Relaxed structures: Au2CdSiTe4

In Au2CdSiTe4, every Si atom was replaced by Ge or Sn. Each began in the structure of Au2CdSiTe4, and the atoms and the lattice relaxed within its symmetry.

Au2CdSiTe4 (I-42m), relaxed in OFR2 (VASP):
{"group": "I-42m", "cell": {"a": 6.282, "c": 12.255}, "sites": [["Au", "4d", 0, 0.5, 0.25], ["Cd", "2a", 0, 0, 0], ["Si", "2b", 0, 0, 0.5], ["Te", "8i", 0.2298, 0.2298, 0.6253]]}

Au2CdGeTe4 (I-42m), relaxed in OFR2 (VASP):
{"group": "I-42m", "cell": {"a": 6.325, "c": 12.368}, "sites": [["Au", "4d", 0, 0.5, 0.25], ["Cd", "2a", 0, 0, 0], ["Ge", "2b", 0, 0, 0.5], ["Te", "8i", 0.2361, 0.2361, 0.6284]]}

Au2CdGeTe4 (I-42m), relaxed in HSE12s (our DFT code):
{"group": "I-42m", "cell": {"a": 6.36, "c": 12.482}, "sites": [["Au", "4d", 0, 0.5, 0.25], ["Cd", "2a", 0, 0, 0], ["Ge", "2b", 0, 0, 0.5], ["Te", "8i", 0.2332, 0.2332, 0.6265]]}

Au2CdGeTe4 (I-42m), relaxed in HSE06 (our DFT code):
{"group": "I-42m", "cell": {"a": 6.366, "c": 12.476}, "sites": [["Au", "4d", 0, 0.5, 0.25], ["Cd", "2a", 0, 0, 0], ["Ge", "2b", 0, 0, 0.5], ["Te", "8i", 0.2337, 0.2337, 0.627]]}

Au2CdSnTe4 (I-42m), relaxed in OFR2 (VASP):
{"group": "I-42m", "cell": {"a": 6.403, "c": 12.671}, "sites": [["Au", "4d", 0, 0.5, 0.25], ["Cd", "2a", 0, 0, 0], ["Sn", "2b", 0, 0, 0.5], ["Te", "8i", 0.2479, 0.2479, 0.633]]}

Au2CdSnTe4 (I-42m), relaxed in HSE12s (our DFT code):
{"group": "I-42m", "cell": {"a": 6.445, "c": 12.786}, "sites": [["Au", "4d", 0, 0.5, 0.25], ["Cd", "2a", 0, 0, 0], ["Sn", "2b", 0, 0, 0.5], ["Te", "8i", 0.245, 0.245, 0.6309]]}

Au2CdSnTe4 (I-42m), relaxed in HSE06 (our DFT code):
{"group": "I-42m", "cell": {"a": 6.45, "c": 12.781}, "sites": [["Au", "4d", 0, 0.5, 0.25], ["Cd", "2a", 0, 0, 0], ["Sn", "2b", 0, 0, 0.5], ["Te", "8i", 0.2455, 0.2455, 0.6314]]}

Au2CdGeTe4 (I-42m), held on the lattice of Au2CdSiTe4, relaxed in r2SCAN (our DFT code):
{"group": "I-42m", "cell": {"a": 6.327, "c": 12.351}, "sites": [["Au", "4d", 0, 0.5, 0.25], ["Cd", "2a", 0, 0, 0], ["Ge", "2b", 0, 0, 0.5], ["Te", "8i", 0.2353, 0.2353, 0.6277]]}

Au2CdGeTe4 (I-42m), held on the lattice of Au2CdSiTe4, relaxed in PBEsol (our DFT code):
{"group": "I-42m", "cell": {"a": 6.282, "c": 12.232}, "sites": [["Au", "4d", 0, 0.5, 0.25], ["Cd", "2a", 0, 0, 0], ["Ge", "2b", 0, 0, 0.5], ["Te", "8i", 0.2377, 0.2377, 0.6288]]}

Au2CdGeTe4 (I-42m), held on the lattice of Au2CdSiTe4, relaxed in OFR2 (VASP):
{"group": "I-42m", "cell": {"a": 6.281, "c": 12.258}, "sites": [["Au", "4d", 0, 0.5, 0.25], ["Cd", "2a", 0, 0, 0], ["Ge", "2b", 0, 0, 0.5], ["Te", "8i", 0.2363, 0.2363, 0.6282]]}

Au2CdGeTe4 (I-42m), held on the lattice of Au2CdSiTe4, relaxed in HSE12s (our DFT code):
{"group": "I-42m", "cell": {"a": 6.316, "c": 12.368}, "sites": [["Au", "4d", 0, 0.5, 0.25], ["Cd", "2a", 0, 0, 0], ["Ge", "2b", 0, 0, 0.5], ["Te", "8i", 0.2336, 0.2336, 0.6265]]}

Au2CdGeTe4 (I-42m), held on the lattice of Au2CdSiTe4, relaxed in HSE06 (our DFT code):
{"group": "I-42m", "cell": {"a": 6.321, "c": 12.36}, "sites": [["Au", "4d", 0, 0.5, 0.25], ["Cd", "2a", 0, 0, 0], ["Ge", "2b", 0, 0, 0.5], ["Te", "8i", 0.2342, 0.2342, 0.6269]]}
